Relaxed structures: Zr3MoC4

Films of Zr3MoC4 with (010) faces were cut to different thicknesses. Each has the bulk's composition, and bare surfaces. Indices refer to the conventional cell of the ordered crystal (C2/m). On the cubic axes of the simpler crystal in which Zr and Mo aren't told apart, (010) is of the type {110}. The in-plane lattice was held at the bulk's, and all atoms relaxed.

The (010) surface of Zr3MoC4 (C2/m), 4.9 Å film, relaxed in PBEsol (GPAW):
24
Lattice="5.5855 0.0004 0 -1.8706 10.5571 0 0 0 16.2336" pbc="T T F"
C 1.618 1.133 6.443
C 2.097 9.424 6.443
Zr 3.844 2.673 6.584
C -0.041 4.004 6.613
Zr 1.857 5.279 6.595
C 3.756 6.554 6.613
Zr -0.129 7.884 6.584
Mo 0 0 6.804
Zr 2.793 0 8.117
C 4.667 1.344 8.117
Zr 0.993 2.642 8.117
C 2.857 3.982 8.117
Mo -0.935 5.279 8.117
C 0.858 6.575 8.117
Zr 2.722 7.915 8.117
C -0.952 9.214 8.117
Mo 0 0 9.43
C -0.041 4.004 9.621
Zr 1.857 5.279 9.639
C 3.756 6.554 9.621
Zr 3.844 2.673 9.65
Zr -0.129 7.884 9.65
C 1.618 1.133 9.79
C 2.097 9.424 9.79

The (010) surface of Zr3MoC4 (C2/m), 6.5 Å film, relaxed in PBEsol (GPAW):
32
Lattice="5.5855 0.0004 0 -1.8706 10.5571 0 0 0 17.8504" pbc="T T F"
C 1.607 1.112 6.54
Zr 1.857 5.279 6.528
C 2.107 9.445 6.54
Zr 3.795 2.62 6.581
C -0.065 3.997 6.573
C 3.78 6.56 6.573
Zr -0.08 7.937 6.581
Mo 0 0 6.994
Mo -0.935 5.279 7.891
C 2.827 3.979 7.965
C 0.888 6.579 7.965
Zr 2.793 0 8.128
C 4.635 1.351 8.139
Zr 0.945 2.65 8.065
Zr 2.769 7.908 8.065
C -0.92 9.207 8.139
C 0.015 3.928 9.711
Zr 1.857 5.279 9.722
C 3.7 6.629 9.711
Zr 3.705 2.629 9.786
Zr 0.01 7.928 9.786
C 1.823 1.3 9.886
C 1.892 9.257 9.886
Mo 0 0 9.96
Mo -0.935 5.279 10.856
Zr 2.793 0 11.322
C 4.715 1.282 11.277
Zr 0.855 2.659 11.27
C 3.043 4.167 11.31
C 0.672 6.391 11.31
Zr 2.859 7.899 11.27
C -1 9.276 11.277

The (010) surface of Zr3MoC4 (C2/m), 8.1 Å film, relaxed in PBEsol (GPAW):
40
Lattice="5.5855 0.0004 0 -1.8706 10.5571 0 0 0 19.4672" pbc="T T F"
C 1.601 1.14 6.474
C 2.114 9.418 6.474
Zr 3.814 2.615 6.595
C -0.068 4.01 6.61
Zr 1.857 5.279 6.571
C 3.783 6.548 6.61
Zr -0.099 7.943 6.595
Mo 0 0 6.906
Mo -0.935 5.279 7.924
C 2.837 3.979 8.004
C 0.878 6.578 8.004
Zr 2.793 0 8.099
C 4.673 1.31 8.134
Zr 0.957 2.653 8.1
Zr 2.758 7.904 8.1
C -0.958 9.248 8.134
Mo 0 0 9.734
C 1.835 1.284 9.734
Zr 3.735 2.681 9.734
C -0.016 3.99 9.734
Zr 1.857 5.279 9.734
C 3.73 6.568 9.734
Zr -0.02 7.876 9.734
C 1.879 9.273 9.734
C 4.673 1.31 11.333
C -0.958 9.248 11.333
Zr 2.793 0 11.368
Zr 0.957 2.653 11.367
Zr 2.758 7.904 11.367
C 2.837 3.979 11.463
Mo -0.935 5.279 11.544
C 0.878 6.578 11.463
Mo 0 0 12.561
Zr 3.814 2.615 12.872
C -0.068 4.01 12.857
Zr 1.857 5.279 12.897
C 3.783 6.548 12.857
Zr -0.099 7.943 12.872
C 1.601 1.14 12.993
C 2.114 9.418 12.993
